Computed properties of SrV2PdS8 (P-3)

SrV2PdS8 was derived from BaV2PdO8 (P-3) by replacing Ba by Sr, then replacing O by S.

Method
r2SCAN: meta-GGA DFT (our DFT code), gave the structure
HSE06: hybrid DFT (VASP), relaxed for itself
PBEsol: plane-wave DFT (VASP), relaxed for itself

Computing times, on virtual CPUs of a shared AMD EPYC server
Method | k-points | One run
r2SCAN (our DFT code) | 5×5×3 | 42 s on 1 CPU
PBEsol (VASP) | 5×5×3 | not given
r2SCAN+D3(BJ) (our DFT code) | 5×5×3 | 28 s on 1 CPU
HSE06 (VASP) | 3×3×2 | not given
PBEsol+DMFT (w2dynamics) | 6×6×4 | not given
One run is the wall time to compute the 12-atom cell from scratch, at fixed geometry with those k-points, plus any analysis of its bands, orbitals and charges, which differs between methods. Semilocal runs correct the energies, forces and stresses of HSE06 (VASP) for a coarse k-mesh, and a single run's time leaves them out. DMFT's k-points and times are for primitive cells, which can have fewer atoms, and one run covers its bands and all the iterations of its loop.

A machine-learned potential finds that this structure, once disturbed, distorts and gains at least 39 meV per atom. The formation energy's elemental references include the S8 molecule. The HSE06 k-mesh is coarse, which can put its gap about 0.05 eV off.

Structure
The crystal is trigonal (P-3). Its primitive cell in extended XYZ format, in Å:
12
Lattice="0 -5.1851 2.9936 0 5.1851 2.9936 -8.436 0 0" pbc="T T T"
S -0.103 1.728 2.994
S -8.333 -1.728 2.994
S -2.73 -3.532 3.883
S -5.706 3.532 2.105
S -2.73 -0.056 4.111
S -5.706 0.056 1.876
S -2.73 -1.596 0.987
S -5.706 1.596 5
V -2.193 1.728 2.994
V -6.243 -1.728 2.994
Pd -4.218 0 0
Sr 0 0 0

V has 4 S at 2.09 to 2.17 Å; Pd has 6 S at 2.40 Å.

Properties
Band gap (eV): r2SCAN gives 0.65, HSE06 gives 1.18, PBEsol gives 0.45
Formation energy (eV/atom): r2SCAN gives −0.856, HSE06 gives −0.721, PBEsol gives −0.709
Volume per atom (Å³): r2SCAN gives 21.82, HSE06 gives 21.62, PBEsol gives 20.60
Bulk modulus (GPa): PBEsol gives 43
Harmonic-mean electron mass (m_e): r2SCAN gives 0.745, HSE06 gives 0.731, PBEsol gives 0.617
Harmonic-mean hole mass (m_e): r2SCAN gives 1.00, HSE06 gives 0.94

In r2SCAN the gap is indirect; the valence edge is mainly S p; the conduction edge is mainly S p and V d. Dynamical mean-field theory (PBEsol+DMFT in w2dynamics; U = 5.2 eV and J = 0.7 eV on Pd d; U = 5.8 eV and J = 0.64 eV on V d; a static U of 3 eV on S p) describes the paramagnet at 600 K. Such results depend on U and J, and a gap is typically 0.6 eV off. The paramagnet is an insulator, whose states are 10% V and Pd d just below the gap and 40% just above. It has a gap of about 0.7 eV and no large unscreened d moment.

Stability
At 0 K, r2SCAN finds no imaginary vibration at the zone centre.